Relaxed structures: Ta2WMoS8

Biaxial strain was applied to Ta2WMoS8 in the (010) plane. Positive strain is tensile. Indices refer to the conventional cell of the ordered crystal (Pmm2). The atoms and the rest of the lattice relaxed, so that the only stress is the imposed one.

Ta2WMoS8 (Pmm2), -1% biaxial strain in the (010) plane, relaxed in r2SCAN+D3(BJ) (VASP):
{"group": "Pmm2", "cell": {"a": 3.22, "b": 12.244, "c": 5.59}, "sites": [["Mo", "1c", 0.5, 0, 0.165], ["S", "2g", 0, 0.1258, 0.3294], ["S", "2g", 0, 0.3742, 0.6709], ["S", "2h", 0.5, 0.1278, 0.8364], ["S", "2h", 0.5, 0.3716, 0.1633], ["Ta", "1a", 0, 0, 0.6695], ["Ta", "1b", 0, 0.5, 0.3291], ["W", "1d", 0.5, 0.5, 0.8367]]}

Ta2WMoS8 (Pmm2), -1% biaxial strain in the (010) plane, relaxed in PBE+D3(BJ) (VASP):
{"group": "Pmm2", "cell": {"a": 3.198, "b": 12.001, "c": 5.551}, "sites": [["Mo", "1c", 0.5, 0, 0.165], ["S", "2g", 0, 0.1299, 0.3278], ["S", "2g", 0, 0.3699, 0.6721], ["S", "2h", 0.5, 0.1316, 0.8362], ["S", "2h", 0.5, 0.3678, 0.1639], ["Ta", "1a", 0, 0, 0.6672], ["Ta", "1b", 0, 0.5, 0.3315], ["W", "1d", 0.5, 0.5, 0.8365]]}

Ta2WMoS8 (Pmm2), -2% biaxial strain in the (010) plane, relaxed in r2SCAN+D3(BJ) (VASP):
{"group": "Pmm2", "cell": {"a": 3.188, "b": 12.275, "c": 5.533}, "sites": [["Mo", "1c", 0.5, 0, 0.1648], ["S", "2g", 0, 0.1265, 0.329], ["S", "2g", 0, 0.3736, 0.6711], ["S", "2h", 0.5, 0.1284, 0.836], ["S", "2h", 0.5, 0.371, 0.1638], ["Ta", "1a", 0, 0, 0.669], ["Ta", "1b", 0, 0.5, 0.3295], ["W", "1d", 0.5, 0.5, 0.837]]}

Ta2WMoS8 (Pmm2), -2% biaxial strain in the (010) plane, relaxed in PBE+D3(BJ) (VASP):
{"group": "Pmm2", "cell": {"a": 3.166, "b": 12.025, "c": 5.495}, "sites": [["Mo", "1c", 0.5, 0, 0.165], ["S", "2g", 0, 0.1308, 0.3273], ["S", "2g", 0, 0.3691, 0.6724], ["S", "2h", 0.5, 0.1323, 0.8358], ["S", "2h", 0.5, 0.3669, 0.1644], ["Ta", "1a", 0, 0, 0.6662], ["Ta", "1b", 0, 0.5, 0.3322], ["W", "1d", 0.5, 0.5, 0.8367]]}

Ta2WMoS8 (Pmm2), -3% biaxial strain in the (010) plane, relaxed in r2SCAN+D3(BJ) (VASP):
{"group": "Pmm2", "cell": {"a": 3.155, "b": 12.301, "c": 5.477}, "sites": [["Mo", "1c", 0.5, 0, 0.1646], ["S", "2g", 0, 0.1273, 0.3285], ["S", "2g", 0, 0.3728, 0.6714], ["S", "2h", 0.5, 0.1292, 0.8355], ["S", "2h", 0.5, 0.3702, 0.1645], ["Ta", "1a", 0, 0, 0.6682], ["Ta", "1b", 0, 0.5, 0.33], ["W", "1d", 0.5, 0.5, 0.8375]]}

Ta2WMoS8 (Pmm2), -3% biaxial strain in the (010) plane, relaxed in PBE+D3(BJ) (VASP):
{"group": "Pmm2", "cell": {"a": 3.133, "b": 12.046, "c": 5.439}, "sites": [["Mo", "1c", 0.5, 0, 0.1652], ["S", "2g", 0, 0.1316, 0.3272], ["S", "2g", 0, 0.3683, 0.6725], ["S", "2h", 0.5, 0.1331, 0.8356], ["S", "2h", 0.5, 0.3662, 0.1647], ["Ta", "1a", 0, 0, 0.6656], ["Ta", "1b", 0, 0.5, 0.3326], ["W", "1d", 0.5, 0.5, 0.8366]]}

Ta2WMoS8 (Pmm2), -3% biaxial strain in the (010) plane, other dimensions held, relaxed in r2SCAN+D3(BJ) (VASP):
{"group": "Pmm2", "cell": {"a": 3.155, "b": 12.21, "c": 5.477}, "sites": [["Mo", "1c", 0.5, 0, 0.1646], ["S", "2g", 0, 0.1281, 0.3286], ["S", "2g", 0, 0.372, 0.6714], ["S", "2h", 0.5, 0.1301, 0.8356], ["S", "2h", 0.5, 0.3693, 0.1644], ["Ta", "1a", 0, 0, 0.6683], ["Ta", "1b", 0, 0.5, 0.33], ["W", "1d", 0.5, 0.5, 0.8374]]}

Ta2WMoS8 (Pmm2), -3% biaxial strain in the (010) plane, other dimensions held, relaxed in PBE+D3(BJ) (VASP):
{"group": "Pmm2", "cell": {"a": 3.133, "b": 11.973, "c": 5.439}, "sites": [["Mo", "1c", 0.5, 0, 0.1651], ["S", "2g", 0, 0.1324, 0.3269], ["S", "2g", 0, 0.3675, 0.6728], ["S", "2h", 0.5, 0.1337, 0.8354], ["S", "2h", 0.5, 0.3655, 0.165], ["Ta", "1a", 0, 0, 0.6651], ["Ta", "1b", 0, 0.5, 0.3331], ["W", "1d", 0.5, 0.5, 0.8367]]}
